Relaxed structures: C

A uniaxial stress strained pure C along [111]. Positive strain is tensile. The atoms and the rest of the lattice relaxed, so that the only stress is the imposed one.

C (Fd-3m), relaxed in r2SCAN+D4 (our DFT code):
{"group": "Fd-3m", "origin": 2, "cell": {"a": 3.555}, "sites": [["C", "8a", 0.125, 0.125, 0.125]]}

C (Fd-3m), -2.4% uniaxial strain along [111], relaxed in MS0 (VASP):
{"group": "R-3m", "cell": {"a": 2.518, "c": 6.012}, "sites": [["C", "6c", 0, 0, 0.1253]]}

C (Fd-3m), -2.4% uniaxial strain along [111], relaxed in r2SCAN+D4 (our DFT code):
{"group": "R-3m", "cell": {"a": 2.517, "c": 6.009}, "sites": [["C", "6c", 0, 0, 0.3747]]}

C (Fd-3m), -2.4% uniaxial strain along [111], relaxed in rev-vdW-DF2 (CP2K):
{"group": "R-3m", "cell": {"a": 2.532, "c": 6.046}, "sites": [["C", "6c", 0, 0, 0.3747]]}

C (Fd-3m), -1.2% uniaxial strain along [111], relaxed in MS0 (VASP):
{"group": "R-3m", "cell": {"a": 2.516, "c": 6.086}, "sites": [["C", "6c", 0, 0, 0.1251]]}

C (Fd-3m), -1.2% uniaxial strain along [111], relaxed in r2SCAN+D4 (our DFT code):
{"group": "R-3m", "cell": {"a": 2.515, "c": 6.083}, "sites": [["C", "6c", 0, 0, 0.3749]]}

C (Fd-3m), -1.2% uniaxial strain along [111], relaxed in rev-vdW-DF2 (CP2K):
{"group": "R-3m", "cell": {"a": 2.53, "c": 6.12}, "sites": [["C", "6c", 0, 0, 0.1251]]}

C (Fd-3m), +1.2% uniaxial strain along [111], relaxed in MS0 (VASP):
{"group": "R-3m", "cell": {"a": 2.513, "c": 6.233}, "sites": [["C", "6c", 0, 0, 0.1249]]}

C (Fd-3m), +1.2% uniaxial strain along [111], relaxed in r2SCAN+D4 (our DFT code):
{"group": "R-3m", "cell": {"a": 2.512, "c": 6.231}, "sites": [["C", "6c", 0, 0, 0.125]]}

C (Fd-3m), +1.2% uniaxial strain along [111], relaxed in rev-vdW-DF2 (CP2K):
{"group": "R-3m", "cell": {"a": 2.528, "c": 6.269}, "sites": [["C", "6c", 0, 0, 0.3751]]}

C (Fd-3m), +2.4% uniaxial strain along [111], relaxed in MS0 (VASP):
{"group": "R-3m", "cell": {"a": 2.512, "c": 6.307}, "sites": [["C", "6c", 0, 0, 0.125]]}

C (Fd-3m), +2.4% uniaxial strain along [111], relaxed in r2SCAN+D4 (our DFT code):
{"group": "R-3m", "cell": {"a": 2.511, "c": 6.305}, "sites": [["C", "6c", 0, 0, 0.375]]}

C (Fd-3m), +2.4% uniaxial strain along [111], relaxed in rev-vdW-DF2 (CP2K):
{"group": "R-3m", "cell": {"a": 2.526, "c": 6.343}, "sites": [["C", "6c", 0, 0, 0.375]]}

C (Fd-3m), +2.4% uniaxial strain along [111], other dimensions held, relaxed in MS0 (VASP):
{"group": "R-3m", "cell": {"a": 2.515, "c": 6.307}, "sites": [["C", "6c", 0, 0, 0.125]]}

C (Fd-3m), +2.4% uniaxial strain along [111], other dimensions held, relaxed in r2SCAN+D4 (our DFT code):
{"group": "R-3m", "cell": {"a": 2.513, "c": 6.305}, "sites": [["C", "6c", 0, 0, 0.375]]}

C (Fd-3m), +2.4% uniaxial strain along [111], other dimensions held, relaxed in rev-vdW-DF2 (CP2K):
{"group": "R-3m", "cell": {"a": 2.529, "c": 6.343}, "sites": [["C", "6c", 0, 0, 0.375]]}
